Relaxed structures: LiMgN

Films of LiMgN with (101) faces were cut to different thicknesses. Each has the bulk's composition, and bare surfaces. The in-plane lattice was held at the bulk's, and all atoms relaxed.

The (101) surface of LiMgN (P42/mmc), 5.8 Å film, relaxed in PBEsol (VASP):
12
Lattice="6.1628 0 0 0 3.4876 0 0 0 17.313" pbc="T T F"
Li 4.498 1.744 6.483
Mg 0.958 0 6.558
N 2.069 1.744 7.119
N 5.23 0 7.337
Mg 3.198 0 7.798
Li 0.069 1.744 8.07
Li 2.147 1.744 9.243
Mg 5.181 0 9.515
N 3.149 0 9.976
N 0.147 1.744 10.194
Mg 1.258 0 10.755
Li 3.881 1.744 10.83

The (101) surface of LiMgN (P42/mmc), 8.6 Å film, relaxed in PBEsol (VASP):
18
Lattice="6.1628 0 0 0 3.4876 0 0 0 20.1884" pbc="T T F"
Mg 0.95 0 6.537
Li 4.491 1.744 6.474
N 2.068 1.744 7.14
N 5.213 0 7.286
Mg 3.178 0 7.802
Li 0.125 1.744 8.054
Mg 5.205 0 9.412
Li 2.222 1.744 9.361
N 3.203 0 10.094
N 0.122 1.744 10.094
Mg 1.2 0 10.776
Li 4.183 1.744 10.827
Li 0.118 1.744 12.134
Mg 3.228 0 12.387
N 1.193 0 12.902
N 4.337 1.744 13.049
Mg 5.456 0 13.651
Li 1.915 1.744 13.715

The (101) surface of LiMgN (P42/mmc), 11.5 Å film, relaxed in PBEsol (VASP):
24
Lattice="6.1628 0 0 0 3.4876 0 0 0 23.0637" pbc="T T F"
Mg 0.948 0 6.528
Li 4.497 1.744 6.485
N 2.065 1.744 7.133
N 5.215 0 7.292
Mg 3.168 0 7.802
Li 0.15 1.744 8.063
Mg 5.203 0 9.401
Li 2.243 1.744 9.387
N 3.196 0 10.074
N 0.128 1.744 10.121
Mg 1.178 0 10.795
Li 4.253 1.744 10.838
Li 0.179 1.744 12.225
Mg 3.254 0 12.269
N 4.304 1.744 12.943
N 1.236 0 12.989
Mg 5.392 0 13.662
Li 2.189 1.744 13.677
Li 4.282 1.744 15
Mg 1.264 0 15.262
N 5.381 0 15.772
N 2.367 1.744 15.931
Mg 3.485 0 16.535
Li 6.099 1.744 16.578
